Relaxed structures: MgZnSSe

Biaxial strain was applied to MgZnSSe in the (10-10) plane. Positive strain is tensile. Indices refer to the conventional cell of the ordered crystal (R3m). The atoms and the rest of the lattice relaxed, so that the only stress is the imposed one.

MgZnSSe (R3m), relaxed in optB86b-vdW+U (VASP):
{"group": "R3m", "cell": {"a": 4.006, "c": 19.596}, "sites": [["Mg", "3a", 0, 0, 0.0003], ["S", "3a", 0, 0, 0.627], ["Se", "3a", 0, 0, 0.1322], ["Zn", "3a", 0, 0, 0.5083]]}

MgZnSSe (R3m), relaxed in LDA (SIESTA):
{"group": "R3m", "cell": {"a": 3.988, "c": 19.465}, "sites": [["Mg", "3a", 0, 0, 0.9997], ["S", "3a", 0, 0, 0.3728], ["Se", "3a", 0, 0, 0.8679], ["Zn", "3a", 0, 0, 0.4918]]}

MgZnSSe (R3m), -0.8% biaxial strain in the (10-10) plane, relaxed in r2SCAN (VASP):
{"group": "Cm", "cell": {"a": 6.99, "b": 3.975, "c": 6.901, "beta": 110.1}, "sites": [["Mg", "2a", 0.001, 0, 0.9998], ["S", "2a", 0.3718, 0, 0.1167], ["Se", "2a", 0.3671, 0.5, 0.6038], ["Zn", "2a", 0.4923, 0, 0.4763]]}

MgZnSSe (R3m), -0.8% biaxial strain in the (10-10) plane, relaxed in PBEsol (Quantum ESPRESSO):
{"group": "Cm", "cell": {"a": 6.968, "b": 3.96, "c": 6.878, "beta": 110.14}, "sites": [["Mg", "2a", 0.0008, 0, 0.9999], ["S", "2a", 0.372, 0, 0.1179], ["Se", "2a", 0.3668, 0.5, 0.6025], ["Zn", "2a", 0.4926, 0, 0.4763]]}

MgZnSSe (R3m), -0.8% biaxial strain in the (10-10) plane, relaxed in optB86b-vdW+U (VASP):
{"group": "Cm", "cell": {"a": 6.99, "b": 3.974, "c": 6.902, "beta": 110.14}, "sites": [["Mg", "2a", 0.0008, 0, 0.9998], ["S", "2a", 0.3721, 0, 0.1181], ["Se", "2a", 0.3669, 0.5, 0.6028], ["Zn", "2a", 0.4923, 0, 0.4759]]}

MgZnSSe (R3m), -0.8% biaxial strain in the (10-10) plane, relaxed in LDA (SIESTA):
{"group": "Cm", "cell": {"a": 6.963, "b": 3.956, "c": 6.859, "beta": 110.21}, "sites": [["Mg", "2a", 0.0008, 0, 0.0001], ["S", "2a", 0.3717, 0, 0.1173], ["Se", "2a", 0.3671, 0.5, 0.6033], ["Zn", "2a", 0.4926, 0, 0.4759]]}

MgZnSSe (R3m), -1.6% biaxial strain in the (10-10) plane, relaxed in r2SCAN (VASP):
{"group": "Cm", "cell": {"a": 7.04, "b": 3.943, "c": 6.873, "beta": 110.73}, "sites": [["Mg", "2a", 0.0021, 0, 0.0006], ["S", "2a", 0.3709, 0, 0.1156], ["Se", "2a", 0.3662, 0.5, 0.6033], ["Zn", "2a", 0.4931, 0, 0.4771]]}

MgZnSSe (R3m), -1.6% biaxial strain in the (10-10) plane, relaxed in PBEsol (Quantum ESPRESSO):
{"group": "Cm", "cell": {"a": 7.022, "b": 3.928, "c": 6.851, "beta": 110.79}, "sites": [["Mg", "2a", 0.0019, 0, 0.0009], ["S", "2a", 0.3708, 0, 0.1167], ["Se", "2a", 0.366, 0.5, 0.6021], ["Zn", "2a", 0.4934, 0, 0.477]]}

MgZnSSe (R3m), -1.6% biaxial strain in the (10-10) plane, relaxed in optB86b-vdW+U (VASP):
{"group": "Cm", "cell": {"a": 7.043, "b": 3.942, "c": 6.875, "beta": 110.79}, "sites": [["Mg", "2a", 0.0022, 0, 0.0007], ["S", "2a", 0.3713, 0, 0.117], ["Se", "2a", 0.3659, 0.5, 0.6023], ["Zn", "2a", 0.4929, 0, 0.4766]]}

MgZnSSe (R3m), -1.6% biaxial strain in the (10-10) plane, relaxed in LDA (SIESTA):
{"group": "Cm", "cell": {"a": 7.021, "b": 3.924, "c": 6.832, "beta": 110.86}, "sites": [["Mg", "2a", 0.0025, 0, 0.0012], ["S", "2a", 0.3709, 0, 0.1161], ["Se", "2a", 0.3658, 0.5, 0.6028], ["Zn", "2a", 0.493, 0, 0.4766]]}

MgZnSSe (R3m), -2.4% biaxial strain in the (10-10) plane, relaxed in r2SCAN (VASP):
{"group": "Cm", "cell": {"a": 7.093, "b": 3.911, "c": 6.846, "beta": 111.39}, "sites": [["Mg", "2a", 0.0027, 0, 0.0016], ["S", "2a", 0.3694, 0, 0.1145], ["Se", "2a", 0.3658, 0.5, 0.6028], ["Zn", "2a", 0.4944, 0, 0.4778]]}

MgZnSSe (R3m), -2.4% biaxial strain in the (10-10) plane, relaxed in PBEsol (Quantum ESPRESSO):
{"group": "Cm", "cell": {"a": 7.077, "b": 3.897, "c": 6.826, "beta": 111.47}, "sites": [["Mg", "2a", 0.0034, 0, 0.0019], ["S", "2a", 0.37, 0, 0.1154], ["Se", "2a", 0.3649, 0.5, 0.6015], ["Zn", "2a", 0.4939, 0, 0.4778]]}

MgZnSSe (R3m), -2.4% biaxial strain in the (10-10) plane, relaxed in optB86b-vdW+U (VASP):
{"group": "Cm", "cell": {"a": 7.098, "b": 3.91, "c": 6.848, "beta": 111.45}, "sites": [["Mg", "2a", 0.0032, 0, 0.0017], ["S", "2a", 0.3701, 0, 0.1158], ["Se", "2a", 0.3651, 0.5, 0.6017], ["Zn", "2a", 0.4938, 0, 0.4774]]}

MgZnSSe (R3m), -2.4% biaxial strain in the (10-10) plane, relaxed in LDA (SIESTA):
{"group": "Cm", "cell": {"a": 7.079, "b": 3.892, "c": 6.807, "beta": 111.53}, "sites": [["Mg", "2a", 0.0038, 0, 0.0023], ["S", "2a", 0.3697, 0, 0.1147], ["Se", "2a", 0.3649, 0.5, 0.6022], ["Zn", "2a", 0.4939, 0, 0.4774]]}

MgZnSSe (R3m), -2.4% biaxial strain in the (10-10) plane, other dimensions held, relaxed in r2SCAN (VASP):
{"group": "Cm", "cell": {"a": 6.941, "b": 3.911, "c": 6.783, "beta": 109.94}, "sites": [["Mg", "2a", 0.4978, 0.5, 0.9999], ["S", "2a", 0.1293, 0.5, 0.8844], ["Se", "2a", 0.1342, 0, 0.3962], ["Zn", "2a", 0.0066, 0.5, 0.5229]]}

MgZnSSe (R3m), -2.4% biaxial strain in the (10-10) plane, other dimensions held, relaxed in PBEsol (Quantum ESPRESSO):
{"group": "Cm", "cell": {"a": 6.915, "b": 3.897, "c": 6.759, "beta": 109.94}, "sites": [["Mg", "2a", 0.4966, 0.5, 0.9997], ["S", "2a", 0.1281, 0.5, 0.8834], ["Se", "2a", 0.1354, 0, 0.3972], ["Zn", "2a", 0.0076, 0.5, 0.523]]}

MgZnSSe (R3m), -2.4% biaxial strain in the (10-10) plane, other dimensions held, relaxed in optB86b-vdW+U (VASP):
{"group": "Cm", "cell": {"a": 6.938, "b": 3.91, "c": 6.782, "beta": 109.94}, "sites": [["Mg", "2a", 0.497, 0.5, 0.9999], ["S", "2a", 0.1281, 0.5, 0.883], ["Se", "2a", 0.1351, 0, 0.3972], ["Zn", "2a", 0.0076, 0.5, 0.5234]]}

MgZnSSe (R3m), -2.4% biaxial strain in the (10-10) plane, other dimensions held, relaxed in LDA (SIESTA):
{"group": "Cm", "cell": {"a": 6.907, "b": 3.892, "c": 6.739, "beta": 109.98}, "sites": [["Mg", "2a", 0.4965, 0.5, 0.9993], ["S", "2a", 0.1284, 0.5, 0.8841], ["Se", "2a", 0.1352, 0, 0.3963], ["Zn", "2a", 0.0077, 0.5, 0.5237]]}
